Relaxed structures: Cd2Be2SSe3

In Cd2Be2SSe3, every Cd atom was replaced by Mg, Sn, Hg or Pb. Each began in the structure of Cd2Be2SSe3, and the atoms and the lattice relaxed within its symmetry.

Cd2Be2SSe3 (P3m1), relaxed in r2SCAN (our DFT code):
{"group": "P3m1", "cell": {"a": 3.908, "c": 13.256}, "sites": [["Be", "1a", 0, 0, 0.7433], ["Be", "1c", "2/3", "1/3", 0.5216], ["Cd", "1a", 0, 0, 0.272], ["Cd", "1c", "2/3", "1/3", 0.9806], ["S", "1a", 0, 0, 0.8995], ["Se", "1a", 0, 0, 0.4689], ["Se", "1c", "2/3", "1/3", 0.1765], ["Se", "1c", "2/3", "1/3", 0.6893]]}

Cd2Be2SSe3 (P3m1), relaxed in TM (VASP):
{"group": "P3m1", "cell": {"a": 3.862, "c": 13.293}, "sites": [["Be", "1a", 0, 0, 0.7417], ["Be", "1c", "2/3", "1/3", 0.5221], ["Cd", "1a", 0, 0, 0.2749], ["Cd", "1c", "2/3", "1/3", 0.9815], ["S", "1a", 0, 0, 0.8966], ["Se", "1a", 0, 0, 0.4705], ["Se", "1c", "2/3", "1/3", 0.1759], ["Se", "1c", "2/3", "1/3", 0.6886]]}

Mg2Be2SSe3 (P3m1), relaxed in PBEsol (our DFT code):
{"group": "P3m1", "cell": {"a": 3.833, "c": 12.871}, "sites": [["Be", "1a", 0, 0, 0.7468], ["Be", "1c", "2/3", "1/3", 0.5189], ["Mg", "1a", 0, 0, 0.2648], ["Mg", "1c", "2/3", "1/3", 0.9796], ["S", "1a", 0, 0, 0.9081], ["Se", "1a", 0, 0, 0.4647], ["Se", "1c", "2/3", "1/3", 0.1772], ["Se", "1c", "2/3", "1/3", 0.6917]]}

Mg2Be2SSe3 (P3m1), relaxed in TM (VASP):
{"group": "P3m1", "cell": {"a": 3.828, "c": 12.858}, "sites": [["Be", "1a", 0, 0, 0.7472], ["Be", "1c", "2/3", "1/3", 0.5187], ["Mg", "1a", 0, 0, 0.2645], ["Mg", "1c", "2/3", "1/3", 0.98], ["S", "1a", 0, 0, 0.9089], ["Se", "1a", 0, 0, 0.4638], ["Se", "1c", "2/3", "1/3", 0.1772], ["Se", "1c", "2/3", "1/3", 0.6916]]}

Sn2Be2SSe3 (P3m1), unstable to distortion according to a learned potential, relaxed in PBEsol (our DFT code):
{"group": "P3m1", "cell": {"a": 3.694, "c": 15.704}, "sites": [["Be", "1a", 0, 0, 0.7294], ["Be", "1c", "2/3", "1/3", 0.5396], ["S", "1a", 0, 0, 0.8673], ["Se", "1a", 0, 0, 0.4994], ["Se", "1c", "2/3", "1/3", 0.177], ["Se", "1c", "2/3", "1/3", 0.6895], ["Sn", "1a", 0, 0, 0.2833], ["Sn", "1c", "2/3", "1/3", 0.9662]]}

Hg2Be2SSe3 (P3m1), relaxed in PBEsol (our DFT code):
{"group": "P3m1", "cell": {"a": 3.879, "c": 13.26}, "sites": [["Be", "1a", 0, 0, 0.7409], ["Be", "1c", "2/3", "1/3", 0.5212], ["Hg", "1a", 0, 0, 0.277], ["Hg", "1c", "2/3", "1/3", 0.9824], ["S", "1a", 0, 0, 0.8958], ["Se", "1a", 0, 0, 0.4707], ["Se", "1c", "2/3", "1/3", 0.1757], ["Se", "1c", "2/3", "1/3", 0.688]]}

Hg2Be2SSe3 (P3m1), relaxed in TM (VASP):
{"group": "P3m1", "cell": {"a": 3.854, "c": 13.445}, "sites": [["Be", "1a", 0, 0, 0.7398], ["Be", "1c", "2/3", "1/3", 0.5226], ["Hg", "1a", 0, 0, 0.2803], ["Hg", "1c", "2/3", "1/3", 0.9839], ["S", "1a", 0, 0, 0.892], ["Se", "1a", 0, 0, 0.4718], ["Se", "1c", "2/3", "1/3", 0.1748], ["Se", "1c", "2/3", "1/3", 0.6866]]}

Pb2Be2SSe3 (P3m1), unstable to distortion according to a learned potential, relaxed in r2SCAN (our DFT code):
{"group": "P3m1", "cell": {"a": 3.82, "c": 15.851}, "sites": [["Be", "1a", 0, 0, 0.7276], ["Be", "1c", "2/3", "1/3", 0.5402], ["Pb", "1a", 0, 0, 0.2836], ["Pb", "1c", "2/3", "1/3", 0.9649], ["S", "1a", 0, 0, 0.867], ["Se", "1a", 0, 0, 0.5017], ["Se", "1c", "2/3", "1/3", 0.1758], ["Se", "1c", "2/3", "1/3", 0.6909]]}

Pb2Be2SSe3 (P3m1), unstable to distortion according to a learned potential, relaxed in TM (VASP):
{"group": "P3m1", "cell": {"a": 3.768, "c": 15.739}, "sites": [["Be", "1a", 0, 0, 0.7277], ["Be", "1c", "2/3", "1/3", 0.5404], ["Pb", "1a", 0, 0, 0.2859], ["Pb", "1c", "2/3", "1/3", 0.9675], ["S", "1a", 0, 0, 0.8656], ["Se", "1a", 0, 0, 0.5004], ["Se", "1c", "2/3", "1/3", 0.1745], ["Se", "1c", "2/3", "1/3", 0.6895]]}

Hg2Be2SSe3 (P3m1), held on the lattice of Cd2Be2SSe3, relaxed in r2SCAN (our DFT code):
{"group": "P3m1", "cell": {"a": 3.908, "c": 13.257}, "sites": [["Be", "1a", 0, 0, 0.7412], ["Be", "1c", "2/3", "1/3", 0.5215], ["Hg", "1a", 0, 0, 0.2767], ["Hg", "1c", "2/3", "1/3", 0.9824], ["S", "1a", 0, 0, 0.8956], ["Se", "1a", 0, 0, 0.4706], ["Se", "1c", "2/3", "1/3", 0.1758], ["Se", "1c", "2/3", "1/3", 0.6878]]}

Hg2Be2SSe3 (P3m1), held on the lattice of Cd2Be2SSe3, relaxed in PBEsol (our DFT code):
{"group": "P3m1", "cell": {"a": 3.876, "c": 13.15}, "sites": [["Be", "1a", 0, 0, 0.7405], ["Be", "1c", "2/3", "1/3", 0.5209], ["Hg", "1a", 0, 0, 0.2769], ["Hg", "1c", "2/3", "1/3", 0.982], ["S", "1a", 0, 0, 0.896], ["Se", "1a", 0, 0, 0.4712], ["Se", "1c", "2/3", "1/3", 0.176], ["Se", "1c", "2/3", "1/3", 0.6883]]}

Hg2Be2SSe3 (P3m1), held on the lattice of Cd2Be2SSe3, relaxed in TM (VASP):
{"group": "P3m1", "cell": {"a": 3.862, "c": 13.293}, "sites": [["Be", "1a", 0, 0, 0.7394], ["Be", "1c", "2/3", "1/3", 0.522], ["Hg", "1a", 0, 0, 0.2798], ["Hg", "1c", "2/3", "1/3", 0.9833], ["S", "1a", 0, 0, 0.8926], ["Se", "1a", 0, 0, 0.4723], ["Se", "1c", "2/3", "1/3", 0.1752], ["Se", "1c", "2/3", "1/3", 0.6871]]}
